Relaxed structures: Cr

The amount of V in Cr was varied, by putting it in place of one Cr atom in cells of 32, 16 and 8 atoms. In each cell the atoms and the lattice relaxed.

Cr (Im-3m), relaxed in optB86b-vdW (VASP) (doubtful):
{"group": "Im-3m", "cell": {"a": 2.825}, "sites": [["Cr", "2a", 0, 0, 0]]}

V substituting for Cr in Cr (Im-3m), 12.5% V, relaxed in PBE (our DFT code) (doubtful):
{"group": "Im-3m", "cell": {"a": 5.726}, "sites": [["Cr", "6b", 0, 0, 0.5], ["Cr", "8c", 0.25, 0.25, 0.25], ["V", "2a", 0, 0, 0]]}

V substituting for Cr in Cr (Im-3m), 12.5% V, relaxed in optB86b-vdW (VASP) (doubtful):
{"group": "Im-3m", "cell": {"a": 5.68}, "sites": [["Cr", "6b", 0, 0, 0.5], ["Cr", "8c", 0.25, 0.25, 0.25], ["V", "2a", 0, 0, 0]]}

V substituting for Cr in Cr (Im-3m), 12.5% V, relaxed in SCAN (VASP) (doubtful):
{"group": "Im-3m", "cell": {"a": 5.655}, "sites": [["Cr", "6b", 0, 0, 0.5], ["Cr", "8c", 0.25, 0.25, 0.25], ["V", "2a", 0, 0, 0]]}
